Au4Sc4TeSe7 (Pm)

Au4Sc4TeSe7 was derived from AuInTe2 (I-42m) by replacing 87.5% of the Te by Se in an ordered pattern, then replacing In by Sc.

Method
We optimised the atoms and lattice with plane-wave PBEsol in VASP, keeping the symmetry. We then ran the hybrid HSE06 (VASP), r2SCAN (VASP) and mTASK (VASP) on the result.

Computing times, on virtual CPUs of a shared Intel Xeon server
Method | k-points | One run
PBEsol (VASP) | 4×3×3 | 8.1 min on 1 CPU
r2SCAN (VASP) | 4×3×3 | 7.3 min on 2 CPUs
mTASK (VASP) | 4×3×3 | 35 min on 2 CPUs
HSE06 (VASP) | 2×2×2 | 5.2 min on 16 CPUs
One run is the wall time to compute the 16-atom cell from scratch, at fixed geometry with those k-points, plus any analysis of its bands, orbitals and charges, which differs between methods.

An atom moved by 0.9 Å as the cell relaxed, so its bonds may not be those that it was built with. Spin-orbit coupling is left out of the properties listed below, though the crystal holds Te. mTASK is a more strongly nonlocal form of the meta-GGA TASK, made for the gaps of low-dimensional materials.

Structure
The crystal is monoclinic, Pm (No. 6), with a = 7.095 Å, b = 8.285 Å, c = 7.389 Å, β = 109.7°. Its sites are Sc 2c (0.510, 0.249, 0.008), 2c (0.991, 0.249, 0.493); Se 2c (0.120, 0.293, 0.868), 2c (0.609, 0.206, 0.376), 1a (0.176, 0, 0.421), 1b (0.672, 1/2, 0.912), 1a (0.598, 0, 0.833); Te 1b (0.131, 1/2, 0.312); Au 1b (0.321, 1/2, 0.684), 1a (0.887, 0, 0.128), 1a (0.139, 0, 0.854), 1b (0.617, 1/2, 0.366).

Properties
Property | Method and value
Band gap (eV) | PBEsol gives 0.70, HSE06 gives 1.37, r2SCAN gives 0.96, mTASK gives 1.52
Formation energy (eV/atom) | PBEsol gives −0.880
Volume per atom (Å³) | PBEsol gives 25.55
Harmonic-mean electron mass (m_e) | PBEsol gives 0.762, r2SCAN gives 0.800
Harmonic-mean hole mass (m_e) | PBEsol gives 0.44, r2SCAN gives 0.46

In PBEsol the gap is indirect; the valence edge is mainly Te p and Au d; the conduction edge is mainly Sc d. The machine-learned potential SevenNet-l3i5 has no result, as it relaxes the crystal to another structure.